Relaxed structures: Pt3Ag2Cu

In Pt3Ag2Cu, every Ag atom was replaced by Mg, Cd or Au. Each began in the structure of Pt3Ag2Cu, and the atoms and the lattice relaxed within its symmetry.

Pt3Ag2Cu (P-3m1), relaxed in r2SCAN+rVV10 (our DFT code):
{"group": "P-3m1", "cell": {"a": 2.758, "c": 13.665}, "sites": [["Ag", "2d", "1/3", "2/3", 0.8263], ["Cu", "1b", 0, 0, 0.5], ["Pt", "1a", 0, 0, 0], ["Pt", "2d", "1/3", "2/3", 0.3483]]}

Pt3Ag2Cu (P-3m1), relaxed in HSEsol (our DFT code):
{"group": "P-3m1", "cell": {"a": 2.745, "c": 13.597}, "sites": [["Ag", "2d", "1/3", "2/3", 0.8268], ["Cu", "1b", 0, 0, 0.5], ["Pt", "1a", 0, 0, 0], ["Pt", "2d", "1/3", "2/3", 0.347]]}

Pt3Mg2Cu (P-3m1), relaxed in PBEsol (our DFT code):
{"group": "P-3m1", "cell": {"a": 2.85, "c": 12.714}, "sites": [["Cu", "1b", 0, 0, 0.5], ["Mg", "2d", "1/3", "2/3", 0.8284], ["Pt", "1a", 0, 0, 0], ["Pt", "2d", "1/3", "2/3", 0.339]]}

Pt3Mg2Cu (P-3m1), relaxed in OFR2 (VASP):
{"group": "P-3m1", "cell": {"a": 2.86, "c": 12.624}, "sites": [["Cu", "1b", 0, 0, 0.5], ["Mg", "2d", "1/3", "2/3", 0.8286], ["Pt", "1a", 0, 0, 0], ["Pt", "2d", "1/3", "2/3", 0.3384]]}

Pt3Mg2Cu (P-3m1), relaxed in HSEsol (our DFT code):
{"group": "P-3m1", "cell": {"a": 2.861, "c": 12.528}, "sites": [["Cu", "1b", 0, 0, 0.5], ["Mg", "2d", "1/3", "2/3", 0.8289], ["Pt", "1a", 0, 0, 0], ["Pt", "2d", "1/3", "2/3", 0.337]]}

Pt3Mg2Cu (P-3m1), relaxed in HSE06 (our DFT code):
{"group": "P-3m1", "cell": {"a": 2.89, "c": 12.606}, "sites": [["Cu", "1b", 0, 0, 0.5], ["Mg", "2d", "1/3", "2/3", 0.8292], ["Pt", "1a", 0, 0, 0], ["Pt", "2d", "1/3", "2/3", 0.3359]]}

Pt3Cd2Cu (P-3m1), relaxed in PBEsol (our DFT code):
{"group": "P-3m1", "cell": {"a": 2.846, "c": 13.322}, "sites": [["Cd", "2d", "1/3", "2/3", 0.8253], ["Cu", "1b", 0, 0, 0.5], ["Pt", "1a", 0, 0, 0], ["Pt", "2d", "1/3", "2/3", 0.3484]]}

Pt3Cd2Cu (P-3m1), relaxed in HSEsol (our DFT code):
{"group": "P-3m1", "cell": {"a": 2.85, "c": 13.201}, "sites": [["Cd", "2d", "1/3", "2/3", 0.8264], ["Cu", "1b", 0, 0, 0.5], ["Pt", "1a", 0, 0, 0], ["Pt", "2d", "1/3", "2/3", 0.3467]]}

Pt3Au2Cu (P-3m1), relaxed in PBEsol (our DFT code):
{"group": "P-3m1", "cell": {"a": 2.77, "c": 13.655}, "sites": [["Au", "2d", "1/3", "2/3", 0.826], ["Cu", "1b", 0, 0, 0.5], ["Pt", "1a", 0, 0, 0], ["Pt", "2d", "1/3", "2/3", 0.3493]]}

Pt3Au2Cu (P-3m1), relaxed in LDA (Quantum ESPRESSO):
{"group": "P-3m1", "cell": {"a": 2.751, "c": 13.503}, "sites": [["Au", "2d", "1/3", "2/3", 0.8258], ["Cu", "1b", 0, 0, 0.5], ["Pt", "1a", 0, 0, 0], ["Pt", "2d", "1/3", "2/3", 0.3496]]}

Pt3Au2Cu (P-3m1), relaxed in r2SCAN+rVV10 (our DFT code):
{"group": "P-3m1", "cell": {"a": 2.776, "c": 13.69}, "sites": [["Au", "2d", "1/3", "2/3", 0.8256], ["Cu", "1b", 0, 0, 0.5], ["Pt", "1a", 0, 0, 0], ["Pt", "2d", "1/3", "2/3", 0.3501]]}

Pt3Au2Cu (P-3m1), relaxed in OFR2 (VASP):
{"group": "P-3m1", "cell": {"a": 2.775, "c": 13.683}, "sites": [["Au", "2d", "1/3", "2/3", 0.8257], ["Cu", "1b", 0, 0, 0.5], ["Pt", "1a", 0, 0, 0], ["Pt", "2d", "1/3", "2/3", 0.3499]]}

Pt3Au2Cu (P-3m1), relaxed in HSEsol (our DFT code):
{"group": "P-3m1", "cell": {"a": 2.76, "c": 13.631}, "sites": [["Au", "2d", "1/3", "2/3", 0.8263], ["Cu", "1b", 0, 0, 0.5], ["Pt", "1a", 0, 0, 0], ["Pt", "2d", "1/3", "2/3", 0.3483]]}

Pt3Au2Cu (P-3m1), relaxed in HSE06 (our DFT code):
{"group": "P-3m1", "cell": {"a": 2.784, "c": 13.781}, "sites": [["Au", "2d", "1/3", "2/3", 0.8264], ["Cu", "1b", 0, 0, 0.5], ["Pt", "1a", 0, 0, 0], ["Pt", "2d", "1/3", "2/3", 0.3482]]}

Pt3Cd2Cu (P-3m1), held on the lattice of Pt3Ag2Cu, relaxed in r2SCAN (our DFT code):
{"group": "P-3m1", "cell": {"a": 2.769, "c": 13.744}, "sites": [["Cd", "2d", "1/3", "2/3", 0.8255], ["Cu", "1b", 0, 0, 0.5], ["Pt", "1a", 0, 0, 0], ["Pt", "2d", "1/3", "2/3", 0.349]]}

Pt3Cd2Cu (P-3m1), held on the lattice of Pt3Ag2Cu, relaxed in PBEsol (our DFT code):
{"group": "P-3m1", "cell": {"a": 2.75, "c": 13.625}, "sites": [["Cd", "2d", "1/3", "2/3", 0.8256], ["Cu", "1b", 0, 0, 0.5], ["Pt", "1a", 0, 0, 0], ["Pt", "2d", "1/3", "2/3", 0.3485]]}

Pt3Cd2Cu (P-3m1), held on the lattice of Pt3Ag2Cu, relaxed in OFR2 (VASP):
{"group": "P-3m1", "cell": {"a": 2.756, "c": 13.643}, "sites": [["Cd", "2d", "1/3", "2/3", 0.8254], ["Cu", "1b", 0, 0, 0.5], ["Pt", "1a", 0, 0, 0], ["Pt", "2d", "1/3", "2/3", 0.3492]]}

Pt3Cd2Cu (P-3m1), held on the lattice of Pt3Ag2Cu, relaxed in HSEsol (our DFT code):
{"group": "P-3m1", "cell": {"a": 2.745, "c": 13.596}, "sites": [["Cd", "2d", "1/3", "2/3", 0.8264], ["Cu", "1b", 0, 0, 0.5], ["Pt", "1a", 0, 0, 0], ["Pt", "2d", "1/3", "2/3", 0.3471]]}

Pt3Cd2Cu (P-3m1), held on the lattice of Pt3Ag2Cu, relaxed in HSE06 (our DFT code):
{"group": "P-3m1", "cell": {"a": 2.772, "c": 13.764}, "sites": [["Cd", "2d", "1/3", "2/3", 0.8266], ["Cu", "1b", 0, 0, 0.5], ["Pt", "1a", 0, 0, 0], ["Pt", "2d", "1/3", "2/3", 0.3468]]}
